Cubic Cu3IrGa8 from first principles

Cu3IrGa8 was built from IrIn2 (Fm-3m) by replacing 75% of the Ir by Cu in an ordered pattern, then replacing In by Ga.

The DFT code relaxed the cell in r2SCAN, with the DFT code's soft PAW datasets, plane waves to 500 eV, Gaussian smearing of 0.1 eV. A copy was also relaxed with the hybrid HSE06 and PBEsol.

Computing times, on virtual CPUs of a shared AMD EPYC server
Method | k-points | One run
r2SCAN | 5×5×5 | 22 s on 1 CPU
PBEsol | 5×5×5 | 18 s on 1 CPU
r2SCAN+SOC | 5×5×5 | 37 s on 2 CPUs
HSE06 | 5×5×5 | 38 s on 6 CPUs
One run is the wall time to compute the 12-atom cell from scratch, at fixed geometry with those k-points, plus any analysis of its bands, orbitals and charges, which differs between methods.

HSE06 tends to make a metal's bands too wide and its moments too large, so a GGA is often nearer to measurement. The density of states is a broadened average over interpolated bands, and can be 20% or more from the value at the Fermi level itself.

data_Cu3IrGa8
_symmetry_space_group_name_H-M 'Pm-3m'
_symmetry_Int_Tables_number 221
_cell_length_a 5.786
_cell_length_b 5.786
_cell_length_c 5.786
_cell_angle_alpha 90
_cell_angle_beta 90
_cell_angle_gamma 90
loop_
_atom_site_label
_atom_site_fract_x
_atom_site_fract_y
_atom_site_fract_z
Ga1 0.2466 0.2466 0.2466
Cu1 0 0 0.5
Ir1 0.5 0.5 0.5

Formation energy (eV/atom): r2SCAN gives −0.176, HSE06 gives −0.178, PBEsol gives −0.168
Volume per atom (Å³): r2SCAN gives 16.14, HSE06 gives 16.55, PBEsol gives 16.05
Bulk modulus (GPa): r2SCAN gives 103, HSE06 gives 90, PBEsol gives 100
Density of states within 0.4 eV of E_F (states/eV per atom): r2SCAN gives 0.37, HSE06 gives 0.33, PBEsol gives 0.38
Shear modulus (GPa): r2SCAN gives 34, HSE06 gives 36, PBEsol gives 31
Debye temperature from elasticity (K): r2SCAN gives 273, HSE06 gives 281, PBEsol gives 261

It has no band gap in r2SCAN. It has none in HSE06 either. With 7×7×7 k-points in place of 5×5×5, r2SCAN gives a density of states within 0.4 eV of E_F of 0.34 states/eV per atom.

At 0 K, PBEsol finds no imaginary vibration at the zone centre.